Crystal record: AuGaP2Se6 (P-31c)

This crystal was built from AgGaP2Se6 (P-31c) by replacing Ag by Au.

How was it computed?
VASP relaxed the cell in HSE06+D3, with PBE PAW potentials (P, Ga_d, Se, Au), a 500 eV cutoff, Gaussian smearing of 0.1 eV, 25% exact exchange screened at 0.2 1/Å, and energies, forces and stresses corrected to twice the k-points along each axis by r2SCAN's change. That geometry also served for r2SCAN+rVV10 (VASP) and rMS-RPBEl (VASP). A copy was also relaxed with r2SCAN+D3(BJ) (VASP).

Computing times, on virtual CPUs of a shared Intel Xeon server
Method | k-points | One run
HSE06+D3 (VASP) | 2×2×1 | 6.3 min on 6 CPUs
r2SCAN+D3(BJ) (VASP) | 6×6×2 | 3.9 min on 12 CPUs
r2SCAN+rVV10 (VASP) | 6×6×2 | 9.6 min on 4 CPUs
rMS-RPBEl (VASP) | 6×6×2 | 8.4 min on 6 CPUs
One run is the wall time to compute the 20-atom cell from scratch, at fixed geometry with those k-points, plus any analysis of its bands, orbitals and charges, which differs between methods. Semilocal runs correct the energies, forces and stresses of HSE06+D3 (VASP) for a coarse k-mesh, and a single run's time leaves them out.

A machine-learned potential finds that this structure, once disturbed, distorts and gains at least 8 meV per atom. The formation energy's elemental references include orthorhombic P. HSE06+D3 (VASP): In tests on layered crystals, this functional mostly had a layer's own lattice within 1%, but put the layers 2 to 3% too far apart. rMS-RPBEl is a regularised meta-GGA “made simple”, meant for molecules on metals. rMS-RPBEl typically makes a semiconductor's gap 0.8 eV too narrow. The HSE06+D3 k-mesh is coarse, which can put its gap about 0.1 eV off.

What does the calculation predict?
Property | Method and value
Band gap (eV) | HSE06+D3 gives 1.02, r2SCAN+D3(BJ) gives 0.33, r2SCAN+rVV10 gives 0.39, rMS-RPBEl gives 0.36
Formation energy (eV/atom) | r2SCAN+D3(BJ) gives −0.183
Volume per atom (Å³) | HSE06+D3 gives 23.78, r2SCAN+D3(BJ) gives 23.29

In HSE06+D3 the valence edge is mainly Se p and Au d; the conduction edge is mainly Ga s, Se p and Se s. Rev-vdW-DF2 in the program VASP disagrees on the band gap, giving 0.00 eV. Local-orbital LDA in the program SIESTA disagrees on the band gap, giving 0.02 eV.

Where are the atoms?
The crystal is trigonal, P-31c (No. 163), with a = 6.353 Å, c = 13.603 Å. Its sites are P 4f (2/3, 1/3, 0.1682); Ga 2a (0, 0, 1/4); Se 12i (0.3198, 0.0187, 0.1245); Au 2c (1/3, 2/3, 1/4).